Relaxed structures: PbNi2O3

Hydrostatic pressure was applied to PbNi2O3. The atoms and the lattice relaxed at each pressure.

PbNi2O3 (Cmmm), spin-polarized, unstable to distortion according to a learned potential, relaxed in LDA (CP2K) (doubtful):
{"group": "Cmmm", "cell": {"a": 3.632, "b": 11.424, "c": 3.708}, "sites": [["Ni", "4i", 0, 0.34, 0], ["O", "2b", 0, 0.5, 0], ["O", "4i", 0, 0.1788, 0], ["Pb", "2d", 0, 0, 0.5]]}

PbNi2O3 (Cmmm), at 2 GPa, spin-polarized, relaxed in r2SCAN (VASP):
{"group": "Cmmm", "cell": {"a": 3.715, "b": 11.62, "c": 3.667}, "sites": [["Ni", "4i", 0, 0.3376, 0], ["O", "2b", 0, 0.5, 0], ["O", "4i", 0, 0.1769, 0], ["Pb", "2d", 0, 0, 0.5]]}

PbNi2O3 (Cmmm), at 2 GPa, spin-polarized, relaxed in PBEsol (VASP) (doubtful):
{"group": "Cmmm", "cell": {"a": 3.674, "b": 11.56, "c": 3.676}, "sites": [["Ni", "4i", 0, 0.3396, 0], ["O", "2b", 0, 0.5, 0], ["O", "4i", 0, 0.1791, 0], ["Pb", "2d", 0, 0, 0.5]]}

PbNi2O3 (Cmmm), at 2 GPa, spin-polarized, relaxed in LDA (CP2K) (doubtful):
{"group": "Cmmm", "cell": {"a": 3.63, "b": 11.393, "c": 3.641}, "sites": [["Ni", "4i", 0, 0.3397, 0], ["O", "2b", 0, 0.5, 0], ["O", "4i", 0, 0.1785, 0], ["Pb", "2d", 0, 0, 0.5]]}

PbNi2O3 (Cmmm), at 4 GPa, spin-polarized, relaxed in r2SCAN (VASP):
{"group": "Cmmm", "cell": {"a": 3.71, "b": 11.588, "c": 3.612}, "sites": [["Ni", "4i", 0, 0.3375, 0], ["O", "2b", 0, 0.5, 0], ["O", "4i", 0, 0.1768, 0], ["Pb", "2d", 0, 0, 0.5]]}

PbNi2O3 (Cmmm), at 4 GPa, spin-polarized, relaxed in PBEsol (VASP) (doubtful):
{"group": "Cmmm", "cell": {"a": 3.672, "b": 11.525, "c": 3.614}, "sites": [["Ni", "4i", 0, 0.3393, 0], ["O", "2b", 0, 0.5, 0], ["O", "4i", 0, 0.1788, 0], ["Pb", "2d", 0, 0, 0.5]]}

PbNi2O3 (Cmmm), at 4 GPa, spin-polarized, relaxed in LDA (CP2K) (doubtful):
{"group": "Cmmm", "cell": {"a": 3.629, "b": 11.363, "c": 3.579}, "sites": [["Ni", "4i", 0, 0.3395, 0], ["O", "2b", 0, 0.5, 0], ["O", "4i", 0, 0.1782, 0], ["Pb", "2d", 0, 0, 0.5]]}

PbNi2O3 (Cmmm), at 6 GPa, spin-polarized, relaxed in r2SCAN (VASP):
{"group": "Cmmm", "cell": {"a": 3.706, "b": 11.557, "c": 3.561}, "sites": [["Ni", "4i", 0, 0.3374, 0], ["O", "2b", 0, 0.5, 0], ["O", "4i", 0, 0.1767, 0], ["Pb", "2d", 0, 0, 0.5]]}

PbNi2O3 (Cmmm), at 6 GPa, spin-polarized, relaxed in PBEsol (VASP) (doubtful):
{"group": "Cmmm", "cell": {"a": 3.671, "b": 11.493, "c": 3.554}, "sites": [["Ni", "4i", 0, 0.3391, 0], ["O", "2b", 0, 0.5, 0], ["O", "4i", 0, 0.1786, 0], ["Pb", "2d", 0, 0, 0.5]]}

PbNi2O3 (Cmmm), at 6 GPa, spin-polarized, relaxed in LDA (CP2K) (doubtful):
{"group": "Cmmm", "cell": {"a": 3.628, "b": 11.336, "c": 3.521}, "sites": [["Ni", "4i", 0, 0.3392, 0], ["O", "2b", 0, 0.5, 0], ["O", "4i", 0, 0.1779, 0], ["Pb", "2d", 0, 0, 0.5]]}
